Relaxed structures: Zr3Ru2Si4

Films of Zr3Ru2Si4 with (010) faces were cut to different thicknesses. Each has the bulk's composition, and bare surfaces. Indices refer to the conventional cell of the ordered crystal (C2/m). The in-plane lattice was held at the bulk's, and all atoms relaxed.

The (010) surface of Zr3Ru2Si4 (C2/m), 4.0 Å film, relaxed in r2SCAN:
18
Lattice="7.7157 0.0214 0 -3.5611 9.5298 0 0 0 14.9996" pbc="T T F"
Si -0.423 2.412 6.332
Si 4.578 7.139 6.332
Si 3.17 3.996 6.453
Si 0.984 5.556 6.453
Ru 1.972 1.796 6.588
Ru 2.182 7.755 6.588
Zr 4.768 1.396 6.666
Zr -0.614 8.156 6.666
Zr -1.781 4.765 7.139
Zr 0 0 7.861
Zr 1.167 3.391 8.334
Zr 2.988 6.161 8.334
Ru 3.963 2.99 8.411
Ru 0.192 6.561 8.411
Si 2.765 0.791 8.547
Si 1.39 8.76 8.547
Si 6.359 2.374 8.668
Si -2.204 7.177 8.668

The (010) surface of Zr3Ru2Si4 (C2/m), 4.0 Å film, relaxed in PBEsol:
18
Lattice="7.681 -0.001 0 -3.5725 9.4529 0 0 0 14.9996" pbc="T T F"
Si -0.422 2.484 6.329
Si 4.53 6.968 6.329
Si 3.178 4.023 6.523
Si 0.93 5.429 6.523
Zr 4.721 1.429 6.612
Ru 1.945 1.83 6.563
Ru 2.164 7.622 6.563
Zr -0.612 8.023 6.612
Zr -1.786 4.726 7.237
Zr 0 0 7.763
Ru 3.95 2.896 8.437
Zr 1.174 3.297 8.387
Zr 2.935 6.155 8.387
Ru 0.159 6.556 8.437
Si 2.716 0.703 8.477
Si 1.392 8.749 8.477
Si 6.317 2.242 8.67
Si -2.208 7.21 8.67

The (010) surface of Zr3Ru2Si4 (C2/m), 6.0 Å film, relaxed in r2SCAN:
27
Lattice="7.7157 0.0214 0 -3.5611 9.5298 0 0 0 16.9993" pbc="T T F"
Si -0.233 2.235 6.403
Si 3.173 3.936 6.439
Si 0.982 5.616 6.439
Si 4.388 7.316 6.403
Ru 2.13 1.768 6.509
Ru 2.025 7.783 6.509
Zr 4.962 1.197 6.652
Zr -0.807 8.354 6.652
Zr -1.781 4.765 6.867
Zr 0 0 8.5
Si 2.734 0.86 8.5
Si 6.32 2.655 8.5
Ru 3.958 2.976 8.5
Zr 1.151 3.526 8.5
Zr 3.004 6.025 8.5
Ru 0.197 6.575 8.5
Si -2.166 6.896 8.5
Si 1.421 8.691 8.5
Zr -1.781 4.765 10.132
Zr 4.962 1.197 10.347
Zr -0.807 8.354 10.347
Ru 2.13 1.768 10.491
Ru 2.025 7.783 10.491
Si -0.233 2.235 10.596
Si 3.173 3.936 10.56
Si 0.982 5.616 10.56
Si 4.388 7.316 10.596

The (010) surface of Zr3Ru2Si4 (C2/m), 6.0 Å film, relaxed in PBEsol:
27
Lattice="7.681 -0.001 0 -3.5725 9.4529 0 0 0 16.9993" pbc="T T F"
Si -0.224 2.228 6.391
Si 4.333 7.224 6.391
Ru 2.122 1.74 6.514
Si 3.151 3.914 6.45
Si 0.958 5.537 6.45
Ru 1.987 7.712 6.514
Zr 4.931 1.187 6.653
Zr -0.823 8.265 6.653
Zr -1.786 4.726 6.882
Zr 0 0 8.5
Si 2.729 0.822 8.5
Si 6.303 2.597 8.5
Ru 3.944 2.947 8.5
Zr 1.147 3.483 8.5
Zr 2.961 5.969 8.5
Ru 0.164 6.505 8.5
Si -2.194 6.855 8.5
Si 1.38 8.63 8.5
Zr -1.786 4.726 10.118
Zr 4.931 1.187 10.346
Zr -0.823 8.265 10.346
Ru 2.122 1.74 10.485
Si 3.151 3.914 10.549
Si 0.958 5.537 10.549
Ru 1.987 7.712 10.485
Si -0.224 2.228 10.608
Si 4.333 7.224 10.608

The (010) surface of Zr3Ru2Si4 (C2/m), 8.0 Å film, relaxed in r2SCAN:
36
Lattice="7.7157 0.0214 0 -3.5611 9.5298 0 0 0 18.9989" pbc="T T F"
Si 3.124 3.921 6.379
Si 1.031 5.631 6.379
Ru 2.111 1.746 6.495
Si -0.278 2.228 6.46
Si 4.432 7.323 6.46
Ru 2.044 7.805 6.495
Zr 4.898 1.224 6.615
Zr -0.743 8.327 6.615
Zr -1.781 4.765 6.862
Zr 0 0 8.527
Si 2.758 0.828 8.499
Si 6.2 2.681 8.524
Ru 3.856 2.997 8.462
Zr 1.046 3.575 8.479
Zr 3.109 5.976 8.479
Ru 0.298 6.554 8.462
Si -2.046 6.87 8.524
Si 1.396 8.723 8.499
Zr 4.89 1.211 10.52
Ru 2.079 1.789 10.537
Si -0.265 2.105 10.475
Si 3.177 3.958 10.5
Zr -1.781 4.765 10.472
Si 0.978 5.593 10.5
Si 4.42 7.446 10.475
Ru 2.076 7.762 10.537
Zr -0.735 8.34 10.52
Zr 0 0 12.137
Zr 1.037 3.562 12.384
Zr 3.117 5.989 12.384
Si 6.213 2.558 12.539
Ru 3.824 3.04 12.504
Ru 0.331 6.511 12.504
Si -2.058 6.993 12.539
Si 2.811 0.866 12.62
Si 1.343 8.686 12.62

The (010) surface of Zr3Ru2Si4 (C2/m), 8.0 Å film, relaxed in PBEsol:
36
Lattice="7.681 -0.001 0 -3.5725 9.4529 0 0 0 18.9989" pbc="T T F"
Si 3.105 3.897 6.392
Si 1.004 5.555 6.392
Ru 2.098 1.716 6.509
Si -0.27 2.209 6.455
Si 4.379 7.243 6.455
Ru 2.01 7.735 6.509
Zr 4.873 1.2 6.623
Zr -0.764 8.252 6.623
Zr -1.786 4.726 6.877
Zr 0 0 8.541
Si 2.744 0.796 8.51
Si 6.169 2.632 8.523
Ru 3.833 2.963 8.464
Zr 1.036 3.534 8.486
Zr 3.073 5.918 8.486
Ru 0.276 6.489 8.464
Si -2.061 6.82 8.523
Si 1.365 8.656 8.51
Zr 4.859 1.192 10.513
Ru 2.062 1.762 10.535
Si -0.275 2.094 10.476
Si 3.151 3.93 10.489
Zr -1.786 4.726 10.458
Si 0.958 5.522 10.489
Si 4.383 7.358 10.476
Ru 2.047 7.69 10.535
Zr -0.751 8.26 10.513
Zr 0 0 12.122
Zr 1.022 3.526 12.376
Zr 3.087 5.926 12.376
Si 6.165 2.516 12.544
Ru 3.796 3.009 12.49
Ru 0.312 6.443 12.49
Si -2.057 6.936 12.544
Si 2.79 0.828 12.607
Si 1.319 8.624 12.607
